Relaxed structures: In8Se7S

One point defect at a time was put into In8Se7S: S-on-Se antisite (site 5 of 7); S-on-Se antisite (site 7 of 7); In vacancy (site 2 of 8). The perfect cell has 48 atoms. Its lattice was held, and the atoms relaxed.

A neutral S-on-Se antisite (site 5 of 7) in In8Se7S (P3m1), 48-atom cell, relaxed in r2SCAN+D3(BJ):
{"group": "P31m", "cell": {"a": 6.937, "c": 33.574}, "sites": [["In", "3c", 0, 0.3333, 0.7054], ["In", "3c", 0, 0.3333, 0.7884], ["In", "3c", 0, 0.3335, 0.2106], ["In", "3c", 0, 0.3337, 0.2936], ["In", "3c", 0, 0.6667, 0.0409], ["In", "3c", 0, 0.6667, 0.9579], ["In", "3c", 0, 0.6679, 0.5441], ["In", "3c", 0, 0.6721, 0.4609], ["S", "1a", 0, 0, 0.4275], ["S", "1a", 0, 0, 0.5769], ["S", "2b", "1/3", "2/3", 0.5762], ["Se", "1a", 0, 0, 0.0788], ["Se", "1a", 0, 0, 0.92], ["Se", "2b", "1/3", "2/3", 0.0788], ["Se", "2b", "1/3", "2/3", 0.4235], ["Se", "2b", "1/3", "2/3", 0.92], ["Se", "3c", 0, 0.6666, 0.6676], ["Se", "3c", 0, 0.6667, 0.8263], ["Se", "3c", 0, 0.6668, 0.1727], ["Se", "3c", 0, 0.6672, 0.3315]]}

A neutral S-on-Se antisite (site 5 of 7) in In8Se7S (P3m1), 48-atom cell, relaxed in rVV10:
{"group": "P31m", "cell": {"a": 7.102, "c": 33.227}, "sites": [["In", "3c", 0, 0.3333, 0.7042], ["In", "3c", 0, 0.3333, 0.7896], ["In", "3c", 0, 0.3335, 0.2094], ["In", "3c", 0, 0.3337, 0.2949], ["In", "3c", 0, 0.6667, 0.0422], ["In", "3c", 0, 0.6667, 0.9568], ["In", "3c", 0, 0.668, 0.5453], ["In", "3c", 0, 0.6725, 0.4596], ["S", "1a", 0, 0, 0.4255], ["S", "1a", 0, 0, 0.5786], ["S", "2b", "1/3", "2/3", 0.5778], ["Se", "1a", 0, 0, 0.0811], ["Se", "1a", 0, 0, 0.9179], ["Se", "2b", "1/3", "2/3", 0.0811], ["Se", "2b", "1/3", "2/3", 0.4213], ["Se", "2b", "1/3", "2/3", 0.9179], ["Se", "3c", 0, 0.6666, 0.6655], ["Se", "3c", 0, 0.6666, 0.8284], ["Se", "3c", 0, 0.6668, 0.1706], ["Se", "3c", 0, 0.6672, 0.3337]]}

A neutral S-on-Se antisite (site 7 of 7) in In8Se7S (P3m1), 48-atom cell, relaxed in r2SCAN+D3(BJ):
{"group": "P31m", "cell": {"a": 6.937, "c": 33.574}, "sites": [["In", "1a", 0, 0, 0.0413], ["In", "1a", 0, 0, 0.4611], ["In", "1a", 0, 0, 0.5442], ["In", "1a", 0, 0, 0.9583], ["In", "2b", "1/3", "2/3", 0.0413], ["In", "2b", "1/3", "2/3", 0.4609], ["In", "2b", "1/3", "2/3", 0.5441], ["In", "2b", "1/3", "2/3", 0.9583], ["In", "3c", 0, "2/3", 0.7055], ["In", "3c", 0, 0.6667, 0.7884], ["In", "3c", 0, 0.6682, 0.2109], ["In", "3c", 0, 0.6723, 0.294], ["S", "1a", 0, 0, 0.3275], ["S", "3c", 0, 0.3335, 0.5765], ["Se", "1a", 0, 0, 0.1725], ["Se", "1a", 0, 0, 0.6676], ["Se", "1a", 0, 0, 0.8264], ["Se", "2b", "1/3", "2/3", 0.1733], ["Se", "2b", "1/3", "2/3", 0.3314], ["Se", "2b", "1/3", "2/3", 0.6676], ["Se", "2b", "1/3", "2/3", 0.8264], ["Se", "3c", 0, 0.3328, 0.4231], ["Se", "3c", 0, 0.3333, 0.9204], ["Se", "3c", 0, 0.3334, 0.0793]]}

A neutral S-on-Se antisite (site 7 of 7) in In8Se7S (P3m1), 48-atom cell, relaxed in rVV10:
{"group": "P31m", "cell": {"a": 7.102, "c": 33.227}, "sites": [["In", "1a", 0, 0, 0.0424], ["In", "1a", 0, 0, 0.4599], ["In", "1a", 0, 0, 0.5455], ["In", "1a", 0, 0, 0.957], ["In", "2b", "1/3", "2/3", 0.0424], ["In", "2b", "1/3", "2/3", 0.4599], ["In", "2b", "1/3", "2/3", 0.5455], ["In", "2b", "1/3", "2/3", 0.957], ["In", "3c", 0, 0.6667, 0.7044], ["In", "3c", 0, 0.6667, 0.7898], ["In", "3c", 0, 0.6683, 0.2097], ["In", "3c", 0, 0.6728, 0.2952], ["S", "1a", 0, 0, 0.3294], ["S", "3c", 0, 0.3334, 0.5783], ["Se", "1a", 0, 0, 0.1702], ["Se", "1a", 0, 0, 0.6657], ["Se", "1a", 0, 0, 0.8287], ["Se", "2b", "1/3", "2/3", 0.1712], ["Se", "2b", "1/3", "2/3", 0.3334], ["Se", "2b", "1/3", "2/3", 0.6657], ["Se", "2b", "1/3", "2/3", 0.8287], ["Se", "3c", 0, 0.333, 0.421], ["Se", "3c", 0, 0.3333, 0.9181], ["Se", "3c", 0, 0.3334, 0.0813]]}

A neutral In vacancy (site 2 of 8) in In8Se7S (P3m1), 48-atom cell, spin-polarized, relaxed in r2SCAN+D3(BJ):
{"group": "P31m", "cell": {"a": 6.937, "c": 33.574}, "sites": [["In", "1a", 0, 0, 0.2086], ["In", "1a", 0, 0, 0.2919], ["In", "1a", 0, 0, 0.7467], ["In", "2b", "1/3", "2/3", 0.2086], ["In", "2b", "1/3", "2/3", 0.2919], ["In", "2b", "1/3", "2/3", 0.7052], ["In", "2b", "1/3", "2/3", 0.7883], ["In", "3c", 0, 0.3329, 0.5529], ["In", "3c", 0, 0.333, 0.4694], ["In", "3c", 0, 0.333, 0.0312], ["In", "3c", 0, 0.3332, 0.9479], ["S", "3c", 0, 0.6657, 0.5855], ["Se", "3c", 0, 0.2848, 0.8102], ["Se", "3c", 0, 0.2849, 0.6833], ["Se", "3c", 0, 0.3333, 0.3301], ["Se", "3c", 0, 0.3333, 0.1705], ["Se", "3c", 0, 0.6661, 0.9098], ["Se", "3c", 0, 0.6664, 0.4313], ["Se", "3c", 0, 0.6664, 0.0694]]}

A neutral In vacancy (site 2 of 8) in In8Se7S (P3m1), 48-atom cell, spin-polarized, relaxed in rVV10:
{"group": "P31m", "cell": {"a": 7.102, "c": 33.227}, "sites": [["In", "1a", 0, 0, 0.2075], ["In", "1a", 0, 0, 0.2934], ["In", "1a", 0, 0, 0.7466], ["In", "2b", "1/3", "2/3", 0.2075], ["In", "2b", "1/3", "2/3", 0.2934], ["In", "2b", "1/3", "2/3", 0.7034], ["In", "2b", "1/3", "2/3", 0.7895], ["In", "3c", 0, 0.3329, 0.4673], ["In", "3c", 0, 0.3329, 0.0335], ["In", "3c", 0, 0.333, 0.5533], ["In", "3c", 0, 0.3334, 0.9476], ["S", "3c", 0, 0.6656, 0.5864], ["Se", "3c", 0, 0.2852, 0.6806], ["Se", "3c", 0, 0.2855, 0.8127], ["Se", "3c", 0, 0.3333, 0.3326], ["Se", "3c", 0, 0.3333, 0.1683], ["Se", "3c", 0, 0.6661, 0.9085], ["Se", "3c", 0, 0.6663, 0.4281], ["Se", "3c", 0, 0.6664, 0.0728]]}
